Computed properties of Sn2TaSb3O12 (P1)

Sn2TaSb3O12 was derived from SnNb2O6 (C2/c) by replacing Nb by Sb, then replacing 25% of the Sb by Ta in an ordered pattern.

r2SCAN: meta-GGA DFT (our DFT code), gave the structure
HSE06: hybrid DFT (our DFT code), relaxed for itself

Computing times, on virtual CPUs of a shared AMD EPYC server
Method | k-points | One run
r2SCAN (our DFT code) | 5×5×4 | 3.6 min on 1 CPU
HLE17 (VASP) | 5×5×4 | not given
HSE06 (our DFT code) | 3×3×3 | 1.9 min on 2 CPUs
HSEsol (VASP) | 3×3×2 | not given
One run is the wall time to compute the 18-atom cell from scratch, at fixed geometry with those k-points, plus any analysis of its bands, orbitals and charges, which differs between methods. Semilocal runs correct the energies, forces and stresses of HSE06 (our DFT code) for a coarse k-mesh, and a single run's time leaves them out.

Spin-orbit coupling is left out of the properties listed below, though the crystal holds Sb. The HSE06 k-mesh is coarse, which can put its gap about 0.1 eV off.

The crystal is triclinic (P1). Its primitive cell in extended XYZ format, in Å:
18
Lattice="8.6267 -2.4013 -0.0037 8.6377 2.4399 -0.0089 -0.0878 -0.0061 5.5283" pbc="T T T"
O 9.834 -2.025 3.295
O 7.359 2.021 2.242
O 7.3 -2.012 5.025
O 9.894 2.069 0.497
O 11.043 -0.251 5.212
O 6.221 0.299 0.317
O 6.203 -0.279 3.087
O 11.058 0.289 2.431
O 3.769 0.335 1.971
O 13.462 -0.304 3.568
O 13.477 0.373 0.819
O 3.718 -0.34 4.721
Ta 11.411 -1.156 3.624
Sb 5.649 1.2 1.925
Sb 5.59 -1.194 4.664
Sb 11.581 1.269 0.851
Sn 8.544 -1.287 1.306
Sn 8.477 1.285 4.087

Band gap (eV): r2SCAN gives 0.86, HSE06 gives 1.49
Formation energy (eV/atom): r2SCAN gives −1.783, HSE06 gives −1.617
Volume per atom (Å³): r2SCAN gives 12.83, HSE06 gives 12.83

In r2SCAN the gap is direct; the valence edge is mainly Sn s and O p; the conduction edge is mainly Sb s and O p. In VASP, PBEsol gives a band gap of 0.35 eV (while in our DFT code it gives 0.43 eV). PBEsol in our DFT code disagrees on the band gap, giving 0.43 eV. Local-orbital vdW-DF-cx in the program SIESTA disagrees on the band gap, giving 0.47 eV.

At 0 K, r2SCAN finds no imaginary vibration at the zone centre. Its r2SCAN energy of mixing from SnSb2O6 and SnTa2O6 in the C2/c structure is −14 meV/atom.